Tetragonal Rb2Al3 from first principles

Rb2Al3 was modelled from Rb2In3 (I4/mmm) by replacing In by Al.

HSE06: hybrid DFT (VASP), gave the structure
r2SCAN: meta-GGA DFT (VASP), relaxed for itself
MACE-MPA-0: machine-learned potential, relaxed for itself
r2SCAN+D3(BJ): meta-GGA DFT (VASP), at the HSE06 geometry

Computing times, on virtual CPUs of a shared Intel Xeon server
Method | k-points | One run
HSE06 (VASP) | 3×3×3 | 4.8 min on 8 CPUs
r2SCAN (VASP) | 5×5×5 | 3.7 min on 1 CPU
r2SCAN+D3(BJ) (VASP) | 5×5×5 | 5.1 min on 1 CPU
TM (VASP) | 5×5×5 | 3.5 min on 1 CPU
MACE-MPA-0 | n/a | under 1 s on 1 CPU
One run is the wall time to compute the 10-atom cell from scratch, at fixed geometry with those k-points, plus any analysis of its bands, orbitals and charges, which differs between methods. Semilocal runs correct the energies, forces and stresses of HSE06 (VASP) for a coarse k-mesh, and a single run's time leaves them out.

The HSE06 k-mesh is coarse, which can put its gap about 0.05 eV off.

The crystal is tetragonal (I4/mmm). Its primitive cell in POSCAR format:
Rb2Al3
1.0
0 -6.3603 0
-6.3603 0 0
3.1802 -3.1802 -8.0435
Rb Al
4 6
Direct
0.75 0.75 0.5
0.25 0.25 0.5
0.3897 0.6103 0.2206
0.6103 0.3897 0.7794
0.1274 0.8726 0.7451
0.8726 0.1274 0.2549
0 0.7086 0
0 0.2914 0
0.7086 0 0
0.2914 0 0

Property | HSE06 | r2SCAN | MACE-MPA-0 | r2SCAN+D3(BJ)
Band gap (eV) | 0.36 | 0.10 | n/a | 0.12
Formation energy (eV/atom) | 0.024 | −0.014 | 0.085 | n/a
Volume per atom (Å³) | 32.54 | 32.35 | 32.02 | n/a
Bulk modulus (GPa) | n/a | n/a | 17 | n/a

In HSE06 the conduction edge is mainly Al p and Rb d.

At 0 K, MACE-MPA-0 finds a vibration that is very soft or unstable. In HSE06 it is unstable against its elements.